Relaxed structures: Hf2S

In Hf2S, one Hf atom in 16 was replaced by Zr or Ta. All runs used one cell of 24 atoms, in which the atoms and the lattice relaxed.

Zr substituting for Hf in Hf2S (P63/mmc), 1 in 16, relaxed in PBE (VASP):
{"group": "P3m1", "cell": {"a": 6.774, "c": 11.793}, "sites": [["Hf", "1a", 0, 0, 0.6011], ["Hf", "1b", "1/3", "2/3", 0.1009], ["Hf", "1b", "1/3", "2/3", 0.3993], ["Hf", "3d", 0.0001, 0.5, 0.8992], ["Hf", "3d", 0.3332, 0.1666, 0.3993], ["Hf", "3d", 0.3336, 0.1668, 0.1015], ["Hf", "3d", 0.5001, 0.0001, 0.6005], ["S", "1c", "2/3", "1/3", 0.2503], ["S", "1c", "2/3", "1/3", 0.7501], ["S", "3d", 0.1669, 0.3337, 0.2504], ["S", "3d", 0.1676, 0.3352, 0.7492], ["Zr", "1a", 0, 0, 0.8981]]}

Ta substituting for Hf in Hf2S (P63/mmc), 1 in 16, relaxed in PBE (VASP):
{"group": "P3m1", "cell": {"a": 6.732, "c": 11.775}, "sites": [["Hf", "1a", 0, 0, 0.6005], ["Hf", "1b", "1/3", "2/3", 0.1027], ["Hf", "1b", "1/3", "2/3", 0.3992], ["Hf", "3d", 0.0002, 0.5001, 0.6017], ["Hf", "3d", 0.0018, 0.5009, 0.8985], ["Hf", "3d", 0.3289, 0.1645, 0.099], ["Hf", "3d", 0.3343, 0.1672, 0.3988], ["S", "1c", "2/3", "1/3", 0.2478], ["S", "1c", "2/3", "1/3", 0.7498], ["S", "3d", 0.1646, 0.3292, 0.7532], ["S", "3d", 0.1661, 0.3323, 0.2494], ["Ta", "1a", 0, 0, 0.8982]]}
